Computed properties of InAl3As2Sb2 (Pm)

This crystal was modelled from InGa3As2Sb2 (Pm; itself made from GaAs by substitution) by replacing Ga by Al.

How was it computed?
We optimised the atoms and lattice with plane-wave PBEsol in VASP, keeping the symmetry. We then ran the hybrid HSE06 (VASP) and mBJ (VASP) on the result. For comparison we relaxed it with the machine-learned potential PET-OMAD-S.

Computing times, on virtual CPUs of a shared server
Method | k-points | One run
PBEsol (VASP) | 4×6×3 | 92 s on 1 CPU
mBJ (VASP) | 4×6×3 | 3 min on 1 CPU
HSE06 (VASP) | 2×3×2 | 3.7 min on 1 CPU
PET-OMAD-S | n/a | under 1 s on 1 CPU
One run is the wall time to compute the 8-atom cell from scratch, at fixed geometry with those k-points, plus any analysis of its bands, orbitals and charges, which differs between methods.

Where are the atoms?
The crystal is monoclinic (Pm). Its primitive cell in POSCAR format:
InAl3As2Sb2
1.0
0 6.965 -0.0008
4.2556 0 0
0 0.0193 -7.3382
Al As In Sb
3 2 1 2
Direct
0.489 0 0.8524
0.9859 0 0.1534
0.5143 0.5 0.3144
0.1344 0 0.8519
0.6287 0 0.1641
0.0115 0.5 0.6793
0.6096 0.5 0.6682
0.1306 0.5 0.3163

Al has 2 As at 2.44 to 2.52 and 2 Sb at 2.64 to 2.68 Å; In has 2 As at 2.62 and 2 Sb at 2.79 to 2.80 Å.

What is known of its stability?
At 0 K, PET-OMAD-S finds no imaginary vibration in a supercell of 32 atoms.

What does the calculation predict?
Band gap (eV): PBEsol gives 0.59, HSE06 gives 1.38, mBJ gives 1.30
Formation energy (eV/atom): PBEsol gives −0.210, PET-OMAD-S gives −0.219
Volume per atom (Å³): PBEsol gives 27.19, PET-OMAD-S gives 27.11
Bulk modulus (GPa): PET-OMAD-S gives 55
Harmonic-mean electron mass (m_e): PBEsol gives 0.112, mBJ gives 0.260
Harmonic-mean hole mass (m_e): PBEsol gives 0.17, mBJ gives 0.26

In PBEsol the gap is direct; the valence edge is mainly Sb p and As p.